Cu5SnGe (P4/mmm)

Cu5SnGe was built from Cu5SnSi (P4/mmm) by replacing Si by Ge.

Structure relaxed by r2SCAN in the program VASP. Relaxed separately: the machine-learned potential PET-OMat-S.

Computing times, on virtual CPUs of a shared Intel Xeon server
Method | k-points | One run
r2SCAN (VASP) | 9×9×6 | not given
r2SCAN (GPAW) | 9×9×6 | 3.2 min on 6 CPUs
TM (VASP) | 9×9×6 | not given
PET-OMat-S | n/a | under 1 s on 1 CPU
One run is the wall time to compute the 7-atom cell from scratch, at fixed geometry with those k-points, plus any analysis of its bands, orbitals and charges, which differs between methods.

A machine-learned potential finds that this structure, once disturbed, distorts and gains at least 7 meV per atom. The density of states is a broadened average over interpolated bands, and can be 20% or more from the value at the Fermi level itself.

The crystal is tetragonal (P4/mmm). Its primitive cell in fractional coordinates:
a, b, c = 4.037, 4.037, 6.172 Å; α, β, γ = 90°, 90°, 90°
Ge 0 0 0.5
Cu 0 0 0
Cu 0 0.5 0.2834
Cu 0 0.5 0.7166
Cu 0.5 0 0.2834
Cu 0.5 0 0.7166
Sn 0.5 0.5 0

Property | r2SCAN | PET-OMat-S
Formation energy (eV/atom) | 0.074 | 0.061
Volume per atom (Å³) | 14.37 | 14.82
Bulk modulus (GPa) | n/a | 105
Density of states at E_F (states/eV per atom) | 0.29 | n/a

It has no band gap in r2SCAN.

At 0 K, PET-OMat-S finds it unstable, with imaginary vibration in a supercell of 56 atoms (down to 39i cm⁻¹). In r2SCAN it is unstable against its elements.